Relaxed structures: V2WMoS8

In V2WMoS8, every V atom was replaced by Ti or Fe. Each began in the structure of V2WMoS8, and the atoms and the lattice relaxed within its symmetry.

V2WMoS8 (Imm2), spin-polarized, relaxed in r2SCAN+D3(BJ) (VASP):
{"group": "Imm2", "cell": {"a": 3.169, "b": 24.372, "c": 5.49}, "sites": [["Mo", "2a", 0, 0, 0.3324], ["S", "4d", 0, 0.0638, 0.6672], ["S", "4d", 0, 0.1894, 0.3332], ["S", "4d", 0, 0.3106, 0.3333], ["S", "4d", 0, 0.4361, 0.6663], ["V", "4d", 0, 0.25, 0.6665], ["W", "2b", 0, 0.5, 0.3345]]}

V2WMoS8 (Imm2), spin-polarized, relaxed in LDA (SIESTA) (doubtful):
{"group": "Imm2", "cell": {"a": 3.117, "b": 23.238, "c": 5.399}, "sites": [["Mo", "2a", 0, 0, 0.332], ["S", "4d", 0, 0.0674, 0.6664], ["S", "4d", 0, 0.1866, 0.3336], ["S", "4d", 0, 0.3134, 0.3338], ["S", "4d", 0, 0.4325, 0.6661], ["V", "4d", 0, 0.25, 0.6671], ["W", "2b", 0, 0.5, 0.3339]]}

Ti2WMoS8 (Imm2), relaxed in LDA (SIESTA):
{"group": "Imm2", "cell": {"a": 3.192, "b": 23.34, "c": 5.529}, "sites": [["Mo", "2a", 0, 0, 0.6674], ["S", "4d", 0, 0.066, 0.3325], ["S", "4d", 0, 0.1849, 0.6673], ["S", "4d", 0, 0.3152, 0.6665], ["S", "4d", 0, 0.4339, 0.3337], ["Ti", "4d", 0, 0.2497, 0.3337], ["W", "2b", 0, 0.5, 0.6653]]}

Fe2WMoS8 (Imm2), spin-polarized, relaxed in r2SCAN+D3(BJ) (VASP) (doubtful):
{"group": "Imm2", "cell": {"a": 3.155, "b": 24.029, "c": 5.467}, "sites": [["Fe", "4d", 0, 0.25, 0.3334], ["Mo", "2a", 0, 0, 0.6676], ["S", "4d", 0, 0.065, 0.3329], ["S", "4d", 0, 0.1927, 0.6668], ["S", "4d", 0, 0.3073, 0.6667], ["S", "4d", 0, 0.4349, 0.3336], ["W", "2b", 0, 0.5, 0.6655]]}

Fe2WMoS8 (Imm2), spin-polarized, relaxed in LDA (SIESTA):
{"group": "Imm2", "cell": {"a": 3.107, "b": 22.858, "c": 5.381}, "sites": [["Fe", "4d", 0, 0.2499, 0.3332], ["Mo", "2a", 0, 0, 0.6677], ["S", "4d", 0, 0.0688, 0.3333], ["S", "4d", 0, 0.1915, 0.6668], ["S", "4d", 0, 0.3086, 0.6663], ["S", "4d", 0, 0.431, 0.3336], ["W", "2b", 0, 0.5, 0.6658]]}
